Relaxed structures: Ti2Ga

In Ti2Ga, one Ga atom in 12 was replaced by Zn or Sn. All runs used one cell of 36 atoms, in which the atoms and the lattice relaxed.

Zn substituting for Ga in Ti2Ga (P63/mmc), 1 in 12, relaxed in PBE (VASP):
{"group": "P-62m", "cell": {"a": 7.84, "c": 10.939}, "sites": [["Ga", "1b", 0, 0, 0.5], ["Ga", "2c", "1/3", "2/3", 0], ["Ga", "2d", "1/3", "2/3", 0.5], ["Ga", "6i", 0, 0.6675, 0.2496], ["Ti", "2e", 0, 0, 0.2501], ["Ti", "3f", 0, 0.6691, 0], ["Ti", "3g", 0, 0.6666, 0.5], ["Ti", "4h", "1/3", "2/3", 0.2506], ["Ti", "6i", 0, 0.3336, 0.3745], ["Ti", "6i", 0, 0.3345, 0.1266], ["Zn", "1a", 0, 0, 0]]}

Sn substituting for Ga in Ti2Ga (P63/mmc), 1 in 12, relaxed in PBE (VASP):
{"group": "P-62m", "cell": {"a": 7.876, "c": 10.97}, "sites": [["Ga", "1b", 0, 0, 0.5], ["Ga", "2c", "1/3", "2/3", 0], ["Ga", "2d", "1/3", "2/3", 0.5], ["Ga", "6i", 0, 0.6667, 0.2505], ["Sn", "1a", 0, 0, 0], ["Ti", "2e", 0, 0, 0.2571], ["Ti", "3f", 0, 0.6567, 0], ["Ti", "3g", 0, 0.667, 0.5], ["Ti", "4h", "1/3", "2/3", 0.25], ["Ti", "6i", 0, 0.3343, 0.3753], ["Ti", "6i", 0, 0.337, 0.1263]]}
